Orthorhombic Au2GeSSe2 from first principles

Au2GeSSe2 was built from Cu2GeSSe2 (Cmc21) by replacing Cu by Au.

Structure relaxed by r2SCAN in our DFT code. Relaxed separately: the hybrid HSE06 (our DFT code) and PBEsol (our DFT code).

Computing times, on virtual CPUs of a shared Intel Xeon server
Method | k-points | One run
r2SCAN (our DFT code) | 5×5×5 | 3.1 min on 2 CPUs
r2SCAN (GPAW) | 5×5×5 | not given
PBEsol (our DFT code) | 5×5×5 | 2.7 min on 1 CPU
mBEEF (VASP) | 5×5×5 | not given
HSE06 (our DFT code) | 5×5×5 | 2.2 min on 12 CPUs
LC-ωPBE (our DFT code) | 3×3×3 | 2.8 min on 2 CPUs
One run is the wall time to compute the 12-atom cell from scratch, at fixed geometry with those k-points, plus any analysis of its bands, orbitals and charges, which differs between methods. Semilocal runs correct the energies, forces and stresses of LC-ωPBE (our DFT code) for a coarse k-mesh, and a single run's time leaves them out.

An atom moved by 1.6 Å as the cell relaxed, so its bonds may not be those that it was built with. The cell's proportions changed by 35% as it relaxed. The formation energy's elemental references include the S8 molecule.

{"space_group": "Cmc21 (No. 36)", "abc_angstrom": [13.363, 8.25, 5.968], "angles": [90, 90, 90], "sites": [["S", "4a", 0, 0.6209, 0.3091], ["Au", "8b", 0.1276, 0.0032, 0.0913], ["Ge", "4a", 0, 0.3661, 0.4304], ["Se", "8b", 0.1526, 0.2318, 0.3462]]}

Ge has 2 S at 2.22 to 2.26 and 2 Se at 2.37 Å.

Band gap (eV): r2SCAN gives 1.11, HSE06 gives 2.05, PBEsol gives 0.53
Formation energy (eV/atom): r2SCAN gives −0.181, HSE06 gives −0.212, PBEsol gives −0.083
Volume per atom (Å³): r2SCAN gives 27.41, HSE06 gives 30.49, PBEsol gives 26.18
Harmonic-mean electron mass (m_e): r2SCAN gives 0.593, PBEsol gives 0.389
Harmonic-mean hole mass (m_e): r2SCAN gives 0.77, PBEsol gives 0.77

In r2SCAN the gap is indirect; the valence edge is mainly Au d and Se p. LC-ωPBE typically makes a semiconductor's gap 4.5 eV too wide. The hybrid LC-ωPBE in our DFT code disagrees on the band gap, giving 6.47 eV.

At 0 K, r2SCAN finds a vibration that is very soft or unstable.